HfWS3Se (R3m)

HfWS3Se was derived from TiMoS3Se (R3m; itself made from MoS2 by substitution) by replacing Mo by W, then replacing Ti by Hf.

Method
Our DFT code relaxed the cell in r2SCAN+D3(BJ), with our DFT code's soft PAW datasets, plane waves to 500 eV, Gaussian smearing of 0.1 eV. That geometry also served for the hybrid HISS (our DFT code). A copy was also relaxed with the hybrid HSE06+D3(BJ) (our DFT code) and rVV10 (our DFT code).

Computing times, on virtual CPUs of a shared AMD EPYC server
Method | k-points | One run
r2SCAN+D3(BJ) (our DFT code) | 12×12×12 | 3.1 min on 1 CPU
r2SCAN+D3(BJ) (VASP) | 12×12×12 | not given
rVV10 (our DFT code) | 12×12×12 | 1.8 min on 1 CPU
SCAN+rVV10 (VASP) | 12×12×12 | not given
r2SCAN (our DFT code) | 12×12×12 | 1.7 min on 1 CPU
HISS (our DFT code) | 10×10×10 | 58 s on 16 CPUs
HSE06+D3(BJ) (our DFT code) | 10×10×10 | 64 s on 12 CPUs
One run is the wall time to compute the 6-atom cell from scratch, at fixed geometry with those k-points, plus any analysis of its bands, orbitals and charges, which differs between methods.

The formation energy's elemental references include the S8 molecule. HSE06+D3(BJ) (our DFT code): In tests on layered crystals, this functional made a layer's own lattice about 1% too small, and put the layers about 3% too close. HSE06+D3(BJ) tends to make a metal's bands too wide and its moments too large, so a GGA is often nearer to measurement. HISS tends to make a metal's bands too wide and its moments too large, so a GGA is often nearer to measurement. HISS is a doubly range-separated hybrid on PBE, with exact exchange only at middle range. The density of states is a broadened average over interpolated bands, and can be 20% or more from the value at the Fermi level itself.

Structure
The crystal is trigonal (R3m). Its primitive cell in fractional coordinates:
a, b, c = 3.377, 3.377, 12.586 Å; α, β, γ = 97.71°, 97.71°, 60°
S 0.291 0.291 0.8731
S 0.792 0.792 0.3762
S 0.8774 0.8774 0.6322
Hf 0.5016 0.5016 0.5047
Se 0.3747 0.3747 0.1242
W 0.9972 0.9972 0.9916

Properties
Property | Method and value
Formation energy (eV/atom) | r2SCAN+D3(BJ) gives −1.170, HSE06+D3(BJ) gives −1.163, rVV10 gives −1.030
Volume per atom (Å³) | r2SCAN+D3(BJ) gives 20.46, HSE06+D3(BJ) gives 19.21, rVV10 gives 21.05
Density of states at E_F (states/eV per atom) | r2SCAN+D3(BJ) gives 0.24, HSE06+D3(BJ) gives 0.18, rVV10 gives 0.28, HISS gives 0.16

It has no band gap in r2SCAN+D3(BJ). It has none in HISS or HSE06+D3(BJ) either.